Relaxed structures: Ti5TaC5

One point defect at a time was put into Ti5TaC5: C vacancy (site 2 of 3); C vacancy (site 3 of 3); Ta-on-Ti antisite (site 2 of 3). The perfect cell has 33 atoms. Its lattice was held, and the atoms relaxed.

Ti5TaC5 (P-1), relaxed in r2SCAN:
{"group": "P-1", "cell": {"a": 4.35, "b": 5.331, "c": 6.158, "alpha": 73.18, "beta": 90.0, "gamma": 65.92}, "sites": [["C", "1f", 0.5, 0, 0.5], ["C", "2i", 0.1675, 0.6651, 0.3305], ["C", "2i", 0.1678, 0.6642, 0.8382], ["Ta", "1b", 0, 0, 0.5], ["Ti", "1a", 0, 0, 0], ["Ti", "2i", 0.3215, 0.3568, 0.1692], ["Ti", "2i", 0.3291, 0.3421, 0.6537]]}

A neutral C vacancy (site 2 of 3) in Ti5TaC5 (P-1), 33-atom cell, relaxed in r2SCAN:
32
Lattice="-2.9139 -2.1748 -5.8415 1.9534 4.3495 -5.8398 4.8673 -6.5243 0.0017" pbc="T T T"
Ti 1.863 -2.193 -10.689
Ti 0.034 -0.079 -9.674
C 2.948 -2.187 -8.771
C -1.918 0.012 -8.777
Ta 2.914 0.007 -8.756
Ta 2.872 -4.349 -8.717
Ti 0.945 -2.168 -7.854
C 0.995 -4.351 -7.767
C 0.964 0.003 -7.777
Ti 1.016 2.165 -7.783
C 3.904 -4.345 -6.791
C -0.99 -2.173 -6.771
Ti 4.006 -2.181 -6.84
Ti -0.857 0.002 -6.832
C 3.904 -0.004 -6.783
Ti 1.944 -4.317 -5.828
Ti 1.95 -0.043 -5.842
C -0.026 -4.342 -4.882
Ti 4.77 -4.333 -4.851
Ti -0.023 -2.171 -4.893
C 4.902 -2.177 -4.892
C -0.026 -0.004 -4.888
C 2.934 -4.35 -3.905
C 2.936 0 -3.91
Ti 2.947 -6.443 -3.831
Ti 2.938 -2.173 -3.813
C 0.967 -2.176 -2.912
Ta 0.965 -0.008 -2.93
Ti 3.868 -4.35 -2.013
C 3.881 -6.523 -1.936
Ti 2.065 -2.174 -0.981
Ti 4.844 -6.519 -0.072

A neutral C vacancy (site 2 of 3) in Ti5TaC5 (P-1), 33-atom cell, relaxed in PBEsol (doubtful: it relaxed to a cell whose proportions differ from the given one's by over 8%):
32
Lattice="-2.8906 -2.1592 -5.7989 1.9414 4.3185 -5.7991 4.832 -6.4777 -0.0001" pbc="T T T"
Ti 1.859 -2.175 -10.614
Ti 0.036 -0.076 -9.61
Ta 2.859 -4.318 -8.659
C 2.929 -2.17 -8.71
C -1.901 0.011 -8.713
Ta 2.897 0.007 -8.695
Ti 0.943 -2.153 -7.796
C 0.988 -4.319 -7.71
C 0.957 0.004 -7.72
Ti 1.008 2.151 -7.727
Ti 3.971 -2.165 -6.792
Ti -0.856 0.002 -6.785
C 3.882 -4.315 -6.742
C -0.975 -2.158 -6.72
C 3.882 -0.002 -6.734
Ti 1.933 -4.289 -5.788
Ti 1.937 -0.037 -5.801
C -0.025 -4.311 -4.85
Ti -0.017 -2.156 -4.854
C 4.864 -2.162 -4.861
C -0.026 -0.004 -4.857
Ti 4.744 -4.305 -4.816
C 2.916 -4.318 -3.88
C 2.918 -0.001 -3.886
Ti 2.927 -6.399 -3.808
Ti 2.921 -2.158 -3.791
C 0.963 -2.16 -2.894
Ta 0.96 -0.007 -2.908
Ti 3.842 -4.32 -1.996
C 3.85 -6.478 -1.922
Ti 2.044 -2.158 -0.978
Ti 4.808 -6.473 -0.069

A neutral C vacancy (site 3 of 3) in Ti5TaC5 (P-1), 33-atom cell, relaxed in r2SCAN:
32
Lattice="-2.9139 -2.1748 -5.8415 1.9534 4.3495 -5.8398 4.8673 -6.5243 0.0017" pbc="T T T"
Ti 1.832 -2.156 -10.68
C 0.022 2.173 -9.75
Ti 0.03 0.008 -9.643
C 2.928 -6.513 -8.76
Ta 2.898 -4.343 -8.834
C 2.942 -2.19 -8.733
Ti 0.984 -2.188 -7.864
Ti 1.05 2.178 -7.888
C 0.988 -4.347 -7.752
C 0.963 0.013 -7.762
C -0.946 -2.17 -6.795
Ti 4.01 -2.077 -6.817
Ti -0.867 -0.098 -6.835
C 3.921 -0.005 -6.786
Ti 1.935 4.326 -5.855
Ti 1.88 -4.353 -5.796
Ti 1.93 0.02 -5.845
C 0.012 -4.35 -4.9
C 4.877 -2.195 -4.89
C -0.017 0.027 -4.918
Ti 4.787 -4.362 -4.777
Ti -0.117 -2.178 -4.85
C 2.929 -4.35 -3.927
C 2.932 0.002 -3.915
Ti 2.944 -6.526 -3.81
Ti 2.938 -2.182 -3.832
Ta 0.981 -4.353 -2.917
C 0.965 -2.174 -2.928
Ta 0.981 -0.004 -2.931
Ti 3.9 -4.339 -2.014
C 3.879 -6.537 -1.922
Ti 2.064 -2.175 -1.004

A neutral C vacancy (site 3 of 3) in Ti5TaC5 (P-1), 33-atom cell, relaxed in PBEsol (doubtful: it relaxed to a cell whose proportions differ from the given one's by over 8%):
32
Lattice="-2.8906 -2.1592 -5.7989 1.9414 4.3185 -5.7991 4.832 -6.4777 -0.0001" pbc="T T T"
Ti 1.832 -2.142 -10.605
C 0.029 2.158 -9.681
Ti 0.033 0.007 -9.581
Ta 2.884 -4.312 -8.765
C 2.91 -6.467 -8.698
C 2.923 -2.173 -8.673
Ti 0.976 -2.172 -7.805
Ti 1.041 2.162 -7.827
C 0.981 -4.316 -7.697
C 0.956 0.013 -7.705
Ti 3.976 -2.065 -6.771
Ti -0.865 -0.095 -6.787
C -0.934 -2.156 -6.745
C 3.896 -0.004 -6.737
Ti 1.872 -4.321 -5.759
Ti 1.921 0.014 -5.804
Ti 1.925 4.3 -5.812
C 0.009 -4.319 -4.867
C 4.84 -2.179 -4.859
C -0.017 0.026 -4.884
Ti 4.76 -4.329 -4.751
Ti -0.104 -2.163 -4.814
C 2.913 -4.318 -3.901
C 2.915 0.001 -3.89
Ti 2.924 -6.479 -3.788
Ti 2.921 -2.166 -3.807
Ta 0.974 -4.321 -2.897
C 0.959 -2.159 -2.908
Ta 0.974 -0.004 -2.911
Ti 3.87 -4.308 -1.999
C 3.849 -6.49 -1.908
Ti 2.041 -2.159 -0.997

A neutral Ta-on-Ti antisite (site 2 of 3) in Ti5TaC5 (P-1), 33-atom cell, relaxed in r2SCAN:
33
Lattice="-2.9139 -2.1748 -5.8415 1.9534 4.3495 -5.8398 4.8673 -6.5243 0.0017" pbc="T T T"
Ti 1.839 -2.176 -10.694
Ti 0.027 -0.009 -9.654
C 0.019 2.176 -9.745
Ta 2.932 -4.348 -8.763
C 2.927 -2.174 -8.756
Ta 2.935 -0.014 -8.751
Ti 0.968 -2.176 -7.864
C 0.968 -4.352 -7.775
C 0.967 0 -7.773
Ti 0.961 2.176 -7.849
C 3.901 -4.349 -6.783
C -0.978 -2.174 -6.8
Ti 4.024 -2.175 -6.824
Ti -0.848 0.015 -6.836
C 3.902 -0.003 -6.784
Ti 1.96 -4.354 -5.845
Ti 6.807 -2.174 -5.843
Ti 1.959 0.003 -5.842
C 0.002 -4.364 -4.895
Ti 4.754 -4.349 -4.851
Ta -0.101 -2.176 -4.861
C 4.868 -2.174 -4.894
C 0.001 0.016 -4.898
C 2.941 -4.351 -3.907
C 2.941 0.001 -3.908
Ti 2.941 -6.514 -3.813
Ti 2.947 -2.176 -3.82
C 5.842 -4.35 -2.917
C 0.981 -2.177 -2.903
Ta 0.981 0.012 -2.912
Ti 3.879 -4.347 -2.021
C 3.878 -6.522 -1.928
Ti 2.067 -2.188 -1

A neutral Ta-on-Ti antisite (site 2 of 3) in Ti5TaC5 (P-1), 33-atom cell, relaxed in PBEsol (doubtful: it relaxed to a cell whose proportions differ from the given one's by over 8%):
33
Lattice="-2.8906 -2.1592 -5.7989 1.9414 4.3185 -5.7991 4.832 -6.4777 -0.0001" pbc="T T T"
Ti 1.839 -2.162 -10.617
C 0.022 2.16 -9.675
Ti 0.031 -0.009 -9.591
Ta 2.913 -4.317 -8.701
C 2.91 -2.16 -8.695
Ta 2.917 -0.012 -8.691
Ti 0.963 -2.161 -7.805
Ti 0.957 2.16 -7.79
C 0.961 -4.321 -7.718
C 0.96 0 -7.717
C -0.966 -2.158 -6.754
Ti 3.987 -2.16 -6.778
Ti -0.848 0.013 -6.789
C 3.879 -4.318 -6.736
C 3.881 -0.003 -6.735
Ti 1.948 -4.325 -5.803
Ti 6.761 -2.159 -5.804
Ti 1.947 0.006 -5.802
C 0.003 -4.338 -4.862
C 4.832 -2.158 -4.863
C 0.001 0.02 -4.866
Ti 4.729 -4.316 -4.817
Ta -0.088 -2.16 -4.826
C 2.924 -4.319 -3.881
C 2.924 0.001 -3.883
Ti 2.921 -6.469 -3.791
Ti 2.927 -2.161 -3.797
C 5.801 -4.317 -2.899
C 0.977 -2.161 -2.88
Ta 0.974 0.011 -2.894
Ti 3.852 -4.317 -2.003
C 3.848 -6.476 -1.916
Ti 2.045 -2.171 -0.992
